Relaxed structures: HfSeS

Biaxial strain was applied to HfSeS in the (0001) plane. Positive strain is tensile. The atoms and the rest of the lattice relaxed, so that the only stress is the imposed one.

HfSeS (P-3m1), relaxed in PBE+D3(BJ) (VASP):
{"group": "P-3m1", "cell": {"a": 3.656, "c": 23.673}, "sites": [["Hf", "2c", 0, 0, 0.1208], ["Hf", "2c", 0, 0, 0.3709], ["S", "2d", "1/3", "2/3", 0.1811], ["S", "2d", "1/3", "2/3", 0.9395], ["Se", "2d", "1/3", "2/3", 0.4389], ["Se", "2d", "1/3", "2/3", 0.697]]}

HfSeS (P-3m1), -1.5% biaxial strain in the (0001) plane, relaxed in PBE+D3(BJ) (VASP):
{"group": "P-3m1", "cell": {"a": 3.602, "c": 23.818}, "sites": [["Hf", "2c", 0, 0, 0.1208], ["Hf", "2c", 0, 0, 0.371], ["S", "2d", "1/3", "2/3", 0.1819], ["S", "2d", "1/3", "2/3", 0.9402], ["Se", "2d", "1/3", "2/3", 0.4397], ["Se", "2d", "1/3", "2/3", 0.6976]]}

HfSeS (P-3m1), -3% biaxial strain in the (0001) plane, relaxed in PBE+D3(BJ) (VASP):
{"group": "P-3m1", "cell": {"a": 3.547, "c": 23.965}, "sites": [["Hf", "2c", 0, 0, 0.1207], ["Hf", "2c", 0, 0, 0.3707], ["S", "2d", "1/3", "2/3", 0.1825], ["S", "2d", "1/3", "2/3", 0.9409], ["Se", "2d", "1/3", "2/3", 0.4401], ["Se", "2d", "1/3", "2/3", 0.6984]]}

HfSeS (P-3m1), -4.5% biaxial strain in the (0001) plane, relaxed in PBE+D3(BJ) (VASP):
{"group": "P-3m1", "cell": {"a": 3.492, "c": 24.065}, "sites": [["Hf", "2c", 0, 0, 0.1207], ["Hf", "2c", 0, 0, 0.3708], ["S", "2d", "1/3", "2/3", 0.1833], ["S", "2d", "1/3", "2/3", 0.9416], ["Se", "2d", "1/3", "2/3", 0.4407], ["Se", "2d", "1/3", "2/3", 0.699]]}

HfSeS (P-3m1), -4.5% biaxial strain in the (0001) plane, other dimensions held, relaxed in PBE+D3(BJ) (VASP):
{"group": "P-3m1", "cell": {"a": 3.492, "c": 23.673}, "sites": [["Hf", "2c", 0, 0, 0.1205], ["Hf", "2c", 0, 0, 0.3705], ["S", "2d", "1/3", "2/3", 0.1839], ["S", "2d", "1/3", "2/3", 0.9427], ["Se", "2d", "1/3", "2/3", 0.4415], ["Se", "2d", "1/3", "2/3", 0.7002]]}
